Relaxed structures: Mo2Al

In Mo2Al, every Al atom was replaced by Si, Zn or Ge. Each began in the structure of Mo2Al, and the atoms and the lattice relaxed within its symmetry.

Mo2Al (P-3m1), relaxed in vdW-DF2 (VASP):
{"group": "P-3m1", "cell": {"a": 4.516, "c": 2.778}, "sites": [["Al", "1a", 0, 0, 0], ["Mo", "2d", "1/3", "2/3", 0.3774]]}

Mo2Al (P-3m1), relaxed in LDA (VASP):
{"group": "P-3m1", "cell": {"a": 4.381, "c": 2.675}, "sites": [["Al", "1a", 0, 0, 0], ["Mo", "2d", "1/3", "2/3", 0.3773]]}

Mo2Al (P-3m1), relaxed in MS2 (GPAW):
{"group": "P-3m1", "cell": {"a": 4.415, "c": 2.706}, "sites": [["Al", "1a", 0, 0, 0], ["Mo", "2d", "1/3", "2/3", 0.3769]]}

Mo2Al (P-3m1), relaxed in HSE06 (our DFT code):
{"group": "P-3m1", "cell": {"a": 4.399, "c": 2.708}, "sites": [["Al", "1a", 0, 0, 0], ["Mo", "2d", "1/3", "2/3", 0.3777]]}

Mo2Al (P-3m1), relaxed in HSE03 (our DFT code):
{"group": "P-3m1", "cell": {"a": 4.402, "c": 2.709}, "sites": [["Al", "1a", 0, 0, 0], ["Mo", "2d", "1/3", "2/3", 0.3778]]}

Mo2Si (P-3m1), unstable to distortion according to a learned potential, relaxed in r2SCAN (our DFT code):
{"group": "P-3m1", "cell": {"a": 4.31, "c": 2.716}, "sites": [["Mo", "2d", "1/3", "2/3", 0.3484], ["Si", "1a", 0, 0, 0]]}

Mo2Si (P-3m1), unstable to distortion according to a learned potential, relaxed in PBEsol (our DFT code):
{"group": "P-3m1", "cell": {"a": 4.295, "c": 2.701}, "sites": [["Mo", "2d", "1/3", "2/3", 0.3446], ["Si", "1a", 0, 0, 0]]}

Mo2Si (P-3m1), unstable to distortion according to a learned potential, relaxed in vdW-DF2 (VASP):
{"group": "P-3m1", "cell": {"a": 4.421, "c": 2.801}, "sites": [["Mo", "2d", "1/3", "2/3", 0.3396], ["Si", "1a", 0, 0, 0]]}

Mo2Si (P-3m1), unstable to distortion according to a learned potential, relaxed in LDA (VASP):
{"group": "P-3m1", "cell": {"a": 4.278, "c": 2.688}, "sites": [["Mo", "2d", "1/3", "2/3", 0.345], ["Si", "1a", 0, 0, 0]]}

Mo2Si (P-3m1), unstable to distortion according to a learned potential, relaxed in MS2 (GPAW):
{"group": "P-3m1", "cell": {"a": 4.306, "c": 2.708}, "sites": [["Mo", "2d", "1/3", "2/3", 0.3472], ["Si", "1a", 0, 0, 0]]}

Mo2Si (P-3m1), unstable to distortion according to a learned potential, relaxed in HSE06 (our DFT code):
{"group": "P-3m1", "cell": {"a": 4.288, "c": 2.708}, "sites": [["Mo", "2d", "1/3", "2/3", 0.3515], ["Si", "1a", 0, 0, 0]]}

Mo2Si (P-3m1), unstable to distortion according to a learned potential, relaxed in HSE03 (our DFT code):
{"group": "P-3m1", "cell": {"a": 4.291, "c": 2.71}, "sites": [["Mo", "2d", "1/3", "2/3", 0.3506], ["Si", "1a", 0, 0, 0]]}

Mo2Zn (P-3m1), relaxed in vdW-DF2 (VASP):
{"group": "P-3m1", "cell": {"a": 4.562, "c": 2.739}, "sites": [["Mo", "2d", "1/3", "2/3", 0.3726], ["Zn", "1a", 0, 0, 0]]}

Mo2Zn (P-3m1), relaxed in LDA (VASP):
{"group": "P-3m1", "cell": {"a": 4.393, "c": 2.608}, "sites": [["Mo", "2d", "1/3", "2/3", 0.3689], ["Zn", "1a", 0, 0, 0]]}

Mo2Zn (P-3m1), relaxed in MS2 (GPAW):
{"group": "P-3m1", "cell": {"a": 4.418, "c": 2.644}, "sites": [["Mo", "2d", "1/3", "2/3", 0.3677], ["Zn", "1a", 0, 0, 0]]}

Mo2Zn (P-3m1), relaxed in HSE06 (our DFT code):
{"group": "P-3m1", "cell": {"a": 4.423, "c": 2.662}, "sites": [["Mo", "2d", "1/3", "2/3", 0.3709], ["Zn", "1a", 0, 0, 0]]}

Mo2Zn (P-3m1), relaxed in HSE03 (our DFT code):
{"group": "P-3m1", "cell": {"a": 4.427, "c": 2.661}, "sites": [["Mo", "2d", "1/3", "2/3", 0.3708], ["Zn", "1a", 0, 0, 0]]}

Mo2Ge (P-3m1), unstable to distortion according to a learned potential, relaxed in r2SCAN (our DFT code):
{"group": "P-3m1", "cell": {"a": 4.392, "c": 2.75}, "sites": [["Ge", "1a", 0, 0, 0], ["Mo", "2d", "1/3", "2/3", 0.3439]]}

Mo2Ge (P-3m1), unstable to distortion according to a learned potential, relaxed in PBEsol (our DFT code):
{"group": "P-3m1", "cell": {"a": 4.374, "c": 2.727}, "sites": [["Ge", "1a", 0, 0, 0], ["Mo", "2d", "1/3", "2/3", 0.3406]]}

Mo2Ge (P-3m1), unstable to distortion according to a learned potential, relaxed in vdW-DF2 (VASP):
{"group": "P-3m1", "cell": {"a": 4.53, "c": 2.835}, "sites": [["Ge", "1a", 0, 0, 0], ["Mo", "2d", "1/3", "2/3", 0.342]]}

Mo2Ge (P-3m1), unstable to distortion according to a learned potential, relaxed in LDA (VASP):
{"group": "P-3m1", "cell": {"a": 4.356, "c": 2.716}, "sites": [["Ge", "1a", 0, 0, 0], ["Mo", "2d", "1/3", "2/3", 0.3416]]}

Mo2Ge (P-3m1), unstable to distortion according to a learned potential, relaxed in MS2 (GPAW):
{"group": "P-3m1", "cell": {"a": 4.376, "c": 2.736}, "sites": [["Ge", "1a", 0, 0, 0], ["Mo", "2d", "1/3", "2/3", 0.3428]]}

Mo2Ge (P-3m1), unstable to distortion according to a learned potential, relaxed in HSE06 (our DFT code):
{"group": "P-3m1", "cell": {"a": 4.365, "c": 2.744}, "sites": [["Ge", "1a", 0, 0, 0], ["Mo", "2d", "1/3", "2/3", 0.3497]]}

Mo2Ge (P-3m1), unstable to distortion according to a learned potential, relaxed in HSE03 (our DFT code):
{"group": "P-3m1", "cell": {"a": 4.369, "c": 2.746}, "sites": [["Ge", "1a", 0, 0, 0], ["Mo", "2d", "1/3", "2/3", 0.3479]]}

Mo2Zn (P-3m1), held on the lattice of Mo2Al, relaxed in r2SCAN (our DFT code):
{"group": "P-3m1", "cell": {"a": 4.422, "c": 2.714}, "sites": [["Mo", "2d", "1/3", "2/3", 0.3699], ["Zn", "1a", 0, 0, 0]]}

Mo2Zn (P-3m1), held on the lattice of Mo2Al, relaxed in PBEsol (our DFT code):
{"group": "P-3m1", "cell": {"a": 4.403, "c": 2.692}, "sites": [["Mo", "2d", "1/3", "2/3", 0.3691], ["Zn", "1a", 0, 0, 0]]}

Mo2Zn (P-3m1), held on the lattice of Mo2Al, relaxed in vdW-DF2 (VASP):
{"group": "P-3m1", "cell": {"a": 4.516, "c": 2.779}, "sites": [["Mo", "2d", "1/3", "2/3", 0.3724], ["Zn", "1a", 0, 0, 0]]}

Mo2Zn (P-3m1), held on the lattice of Mo2Al, relaxed in LDA (VASP):
{"group": "P-3m1", "cell": {"a": 4.381, "c": 2.675}, "sites": [["Mo", "2d", "1/3", "2/3", 0.37], ["Zn", "1a", 0, 0, 0]]}

Mo2Zn (P-3m1), held on the lattice of Mo2Al, relaxed in MS2 (GPAW):
{"group": "P-3m1", "cell": {"a": 4.414, "c": 2.706}, "sites": [["Mo", "2d", "1/3", "2/3", 0.3689], ["Zn", "1a", 0, 0, 0]]}

Mo2Zn (P-3m1), held on the lattice of Mo2Al, relaxed in HSE06 (our DFT code):
{"group": "P-3m1", "cell": {"a": 4.399, "c": 2.708}, "sites": [["Mo", "2d", "1/3", "2/3", 0.3717], ["Zn", "1a", 0, 0, 0]]}

Mo2Zn (P-3m1), held on the lattice of Mo2Al, relaxed in HSE03 (our DFT code):
{"group": "P-3m1", "cell": {"a": 4.402, "c": 2.709}, "sites": [["Mo", "2d", "1/3", "2/3", 0.3717], ["Zn", "1a", 0, 0, 0]]}
